Relaxed structures: Ru3PtNi3Ge4

Biaxial strain was applied to Ru3PtNi3Ge4 in the (0001) plane. Positive strain is tensile. Indices refer to the conventional cell of the ordered crystal (P3m1). The atoms and the rest of the lattice relaxed, so that the only stress is the imposed one.

Ru3PtNi3Ge4 (P3m1), -0.75% biaxial strain in the (0001) plane, relaxed in PBEsol (VASP):
{"group": "P3m1", "cell": {"a": 3.979, "c": 10.929}, "sites": [["Ge", "1b", "1/3", "2/3", 0.5208], ["Ge", "1b", "1/3", "2/3", 0.9869], ["Ge", "1c", "2/3", "1/3", 0.2807], ["Ge", "1c", "2/3", "1/3", 0.7517], ["Ni", "1a", 0, 0, 0.104], ["Ni", "1b", "1/3", "2/3", 0.7601], ["Ni", "1c", "2/3", "1/3", 0.501], ["Pt", "1b", "1/3", "2/3", 0.2145], ["Ru", "1a", 0, 0, 0.3718], ["Ru", "1a", 0, 0, 0.6285], ["Ru", "1a", 0, 0, 0.88]]}

Ru3PtNi3Ge4 (P3m1), -1.5% biaxial strain in the (0001) plane, relaxed in PBEsol (VASP):
{"group": "P3m1", "cell": {"a": 3.949, "c": 11.033}, "sites": [["Ge", "1b", "1/3", "2/3", 0.5214], ["Ge", "1b", "1/3", "2/3", 0.9873], ["Ge", "1c", "2/3", "1/3", 0.2822], ["Ge", "1c", "2/3", "1/3", 0.7515], ["Ni", "1a", 0, 0, 0.1013], ["Ni", "1b", "1/3", "2/3", 0.7606], ["Ni", "1c", "2/3", "1/3", 0.5009], ["Pt", "1b", "1/3", "2/3", 0.2134], ["Ru", "1a", 0, 0, 0.373], ["Ru", "1a", 0, 0, 0.6289], ["Ru", "1a", 0, 0, 0.8794]]}

Ru3PtNi3Ge4 (P3m1), -2.25% biaxial strain in the (0001) plane, relaxed in PBEsol (VASP):
{"group": "P3m1", "cell": {"a": 3.919, "c": 11.15}, "sites": [["Ge", "1b", "1/3", "2/3", 0.5223], ["Ge", "1b", "1/3", "2/3", 0.9878], ["Ge", "1c", "2/3", "1/3", 0.2839], ["Ge", "1c", "2/3", "1/3", 0.7513], ["Ni", "1a", 0, 0, 0.0982], ["Ni", "1b", "1/3", "2/3", 0.761], ["Ni", "1c", "2/3", "1/3", 0.501], ["Pt", "1b", "1/3", "2/3", 0.2123], ["Ru", "1a", 0, 0, 0.3744], ["Ru", "1a", 0, 0, 0.6293], ["Ru", "1a", 0, 0, 0.8786]]}

Ru3PtNi3Ge4 (P3m1), -2.25% biaxial strain in the (0001) plane, other dimensions held, relaxed in PBEsol (VASP):
{"group": "P3m1", "cell": {"a": 3.919, "c": 10.837}, "sites": [["Ge", "1b", "1/3", "2/3", 0.5194], ["Ge", "1b", "1/3", "2/3", 0.9872], ["Ge", "1c", "2/3", "1/3", 0.2804], ["Ge", "1c", "2/3", "1/3", 0.7521], ["Ni", "1a", 0, 0, 0.1038], ["Ni", "1b", "1/3", "2/3", 0.76], ["Ni", "1c", "2/3", "1/3", 0.5012], ["Pt", "1b", "1/3", "2/3", 0.214], ["Ru", "1a", 0, 0, 0.3727], ["Ru", "1a", 0, 0, 0.6289], ["Ru", "1a", 0, 0, 0.8803]]}
